Relaxed structures: SnGeSi4O12

Biaxial strain was applied to SnGeSi4O12 in the (001) plane. Positive strain is tensile. Indices refer to the conventional cell of the ordered crystal (C2). The atoms and the rest of the lattice relaxed, so that the only stress is the imposed one.

SnGeSi4O12 (C2), -0.8% biaxial strain in the (001) plane, relaxed in PBEsol (VASP):
{"group": "C2", "cell": {"a": 8.809, "b": 4.864, "c": 11.265, "beta": 90.51}, "sites": [["Ge", "2b", 0, 0.4603, 0.5], ["O", "4c", 0.0578, 0.6781, 0.864], ["O", "4c", 0.0693, 0.6705, 0.3877], ["O", "4c", 0.1401, 0.2471, 0.5593], ["O", "4c", 0.1599, 0.2256, 0.0633], ["O", "4c", 0.2151, 0.0883, 0.2903], ["O", "4c", 0.2196, 0.0886, 0.7788], ["Si", "4c", 0.227, 0.7698, 0.8225], ["Si", "4c", 0.2312, 0.7726, 0.336], ["Sn", "2a", 0, 0.4586, 0]]}

SnGeSi4O12 (C2), -1.6% biaxial strain in the (001) plane, relaxed in PBEsol (VASP):
{"group": "C2", "cell": {"a": 8.738, "b": 4.825, "c": 11.299, "beta": 90.45}, "sites": [["Ge", "2b", 0, 0.4584, 0.5], ["O", "4c", 0.0556, 0.6775, 0.8633], ["O", "4c", 0.0668, 0.6693, 0.3865], ["O", "4c", 0.1418, 0.244, 0.5585], ["O", "4c", 0.1611, 0.2226, 0.0635], ["O", "4c", 0.2147, 0.0923, 0.2913], ["O", "4c", 0.2185, 0.0927, 0.7796], ["Si", "4c", 0.2261, 0.7707, 0.8223], ["Si", "4c", 0.2305, 0.7733, 0.336], ["Sn", "2a", 0, 0.4572, 0]]}

SnGeSi4O12 (C2), -2.4% biaxial strain in the (001) plane, relaxed in PBEsol (VASP):
{"group": "C2", "cell": {"a": 8.667, "b": 4.786, "c": 11.334, "beta": 90.39}, "sites": [["Ge", "2b", 0, 0.4566, 0.5], ["O", "4c", 0.0533, 0.6768, 0.8626], ["O", "4c", 0.0645, 0.6681, 0.3854], ["O", "4c", 0.1434, 0.2409, 0.5578], ["O", "4c", 0.1622, 0.2197, 0.0637], ["O", "4c", 0.2142, 0.0962, 0.2923], ["O", "4c", 0.2174, 0.0966, 0.7803], ["Si", "4c", 0.2252, 0.7714, 0.8221], ["Si", "4c", 0.2298, 0.774, 0.336], ["Sn", "2a", 0, 0.456, 0]]}

SnGeSi4O12 (C2), -2.4% biaxial strain in the (001) plane, other dimensions held, relaxed in PBEsol (VASP):
{"group": "C2", "cell": {"a": 8.667, "b": 4.786, "c": 11.231, "beta": 90.56}, "sites": [["Ge", "2b", 0, 0.4555, 0.5], ["O", "4c", 0.0522, 0.6776, 0.862], ["O", "4c", 0.0635, 0.6682, 0.3846], ["O", "4c", 0.144, 0.2391, 0.5571], ["O", "4c", 0.163, 0.2174, 0.0625], ["O", "4c", 0.2144, 0.0979, 0.2931], ["O", "4c", 0.2177, 0.0982, 0.7815], ["Si", "4c", 0.2244, 0.772, 0.8223], ["Si", "4c", 0.229, 0.7746, 0.3358], ["Sn", "2a", 0, 0.4546, 0]]}
